Relaxed structures: Ge2Si

The amount of Ga in Ge2Si was varied, by putting it in place of one Si atom (site 3 of 4) in cells of 36 and 12 atoms. In each cell the atoms and the lattice relaxed.

Ga substituting for Si (site 3 of 4) in Ge2Si (P3m1), 8.33% Ga, relaxed in PBEsol (GPAW):
{"group": "P31m", "cell": {"a": 6.874, "c": 19.366}, "sites": [["Ga", "1a", 0, 0, 0.542], ["Ge", "1a", 0, 0, 0.162], ["Ge", "1a", 0, 0, 0.6681], ["Ge", "2b", "1/3", "2/3", 0.1625], ["Ge", "2b", "1/3", "2/3", 0.6667], ["Ge", "3c", 0, 0.3317, 0.3327], ["Ge", "3c", 0, 0.3326, 0.2059], ["Ge", "3c", 0, 0.3328, 0.7111], ["Ge", "3c", 0, 0.6625, 0.5036], ["Ge", "3c", 0, 0.6643, 0.3766], ["Ge", "3c", 0, 0.6673, 0.8755], ["Si", "1a", 0, 0, 0.0376], ["Si", "2b", "1/3", "2/3", 0.0378], ["Si", "2b", "1/3", "2/3", 0.5417], ["Si", "3c", 0, 0.3344, 0.8353], ["Si", "3c", 0, 0.6668, 0.0005]]}

Ga substituting for Si (site 3 of 4) in Ge2Si (P3m1), 25% Ga, relaxed in PBEsol (GPAW):
12
Lattice="1.9827 -3.4342 0 -3.9655 0 0 0 0 -19.5988" pbc="T T T"
Si 0 0 -19.577
Si -1.983 -1.145 -18.854
Ge -1.983 -1.145 -16.439
Ge 0 -2.289 -15.594
Ge 0 -2.289 -13.136
Ge 0 0 -12.274
Ge 0 0 -9.841
Ga -1.983 -1.145 -8.933
Ge -1.983 -1.145 -6.471
Ge 0 -2.289 -5.589
Si 0 -2.289 -3.185
Ge 0 0 -2.4
